Relaxed structures: CaYPt2

One point defect at a time was put into CaYPt2: Pt-on-Ca antisite; Ca-on-Y antisite; Pt vacancy. The perfect cell has 32 atoms. Its lattice was held, and the atoms relaxed.

A neutral Pt-on-Ca antisite in CaYPt2 (P4/mmm), 32-atom cell, relaxed in r2SCAN:
{"group": "I4/mmm", "cell": {"a": 9.864, "c": 13.89}, "sites": [["Ca", "2b", 0, 0, 0.5], ["Ca", "4c", 0, 0.5, 0], ["Ca", "8h", 0.2404, 0.2404, 0], ["Pt", "2a", 0, 0, 0], ["Pt", "16n", 0, 0.2461, 0.3655], ["Pt", "16n", 0, 0.2471, 0.1298], ["Y", "4d", 0, 0.5, 0.25], ["Y", "4e", 0, 0, 0.2377], ["Y", "8f", 0.25, 0.25, 0.25]]}

A neutral Pt-on-Ca antisite in CaYPt2 (P4/mmm), 32-atom cell, relaxed in PBEsol:
{"group": "I4/mmm", "cell": {"a": 9.778, "c": 13.748}, "sites": [["Ca", "2b", 0, 0, 0.5], ["Ca", "4c", 0, 0.5, 0], ["Ca", "8h", 0.2424, 0.2424, 0], ["Pt", "2a", 0, 0, 0], ["Pt", "16n", 0, 0.2443, 0.1285], ["Pt", "16n", 0, 0.2474, 0.3651], ["Y", "4d", 0, 0.5, 0.25], ["Y", "4e", 0, 0, 0.2398], ["Y", "8f", 0.25, 0.25, 0.25]]}

A neutral Ca-on-Y antisite in CaYPt2 (P4/mmm), 32-atom cell, relaxed in r2SCAN:
{"group": "I4/mmm", "cell": {"a": 9.864, "c": 13.89}, "sites": [["Ca", "2a", 0, 0, 0], ["Ca", "4d", 0, 0.5, 0.25], ["Ca", "4e", 0, 0, 0.247], ["Ca", "8f", 0.25, 0.25, 0.25], ["Pt", "16n", 0, 0.2487, 0.384], ["Pt", "16n", 0, 0.256, 0.1186], ["Y", "2b", 0, 0, 0.5], ["Y", "4c", 0, 0.5, 0], ["Y", "8h", 0.2477, 0.2477, 0]]}

A neutral Ca-on-Y antisite in CaYPt2 (P4/mmm), 32-atom cell, relaxed in PBEsol:
{"group": "I4/mmm", "cell": {"a": 9.778, "c": 13.748}, "sites": [["Ca", "2a", 0, 0, 0], ["Ca", "4d", 0, 0.5, 0.25], ["Ca", "4e", 0, 0, 0.247], ["Ca", "8f", 0.25, 0.25, 0.25], ["Pt", "16n", 0, 0.2488, 0.3839], ["Pt", "16n", 0, 0.2559, 0.1186], ["Y", "2b", 0, 0, 0.5], ["Y", "4c", 0, 0.5, 0], ["Y", "8h", 0.2478, 0.2478, 0]]}

A neutral Pt vacancy in CaYPt2 (P4/mmm), 32-atom cell, relaxed in r2SCAN:
{"group": "I4mm", "cell": {"a": 9.864, "c": 13.89}, "sites": [["Ca", "8d", 0, 0.2508, 0.2499], ["Ca", "8d", 0, 0.2515, 0.7497], ["Pt", "2a", 0, 0, 0.1124], ["Pt", "2a", 0, 0, 0.3831], ["Pt", "2a", 0, 0, 0.616], ["Pt", "4b", 0, 0.5, 0.1154], ["Pt", "4b", 0, 0.5, 0.3835], ["Pt", "8c", 0.2484, 0.2484, 0.8843], ["Pt", "8c", 0.2486, 0.2486, 0.6169], ["Y", "8d", 0, 0.25, 0.5001], ["Y", "8d", 0, 0.2511, 0.0009]]}

A neutral Pt vacancy in CaYPt2 (P4/mmm), 32-atom cell, relaxed in PBEsol:
{"group": "I4mm", "cell": {"a": 9.778, "c": 13.748}, "sites": [["Ca", "8d", 0, 0.2509, 0.2498], ["Ca", "8d", 0, 0.2511, 0.7499], ["Pt", "2a", 0, 0, 0.1137], ["Pt", "2a", 0, 0, 0.3831], ["Pt", "2a", 0, 0, 0.6154], ["Pt", "4b", 0, 0.5, 0.1154], ["Pt", "4b", 0, 0.5, 0.3836], ["Pt", "8c", 0.2488, 0.2488, 0.6168], ["Pt", "8c", 0.2493, 0.2493, 0.8842], ["Y", "8d", 0, 0.2501, 0.5002], ["Y", "8d", 0, 0.2508, 0.0007]]}
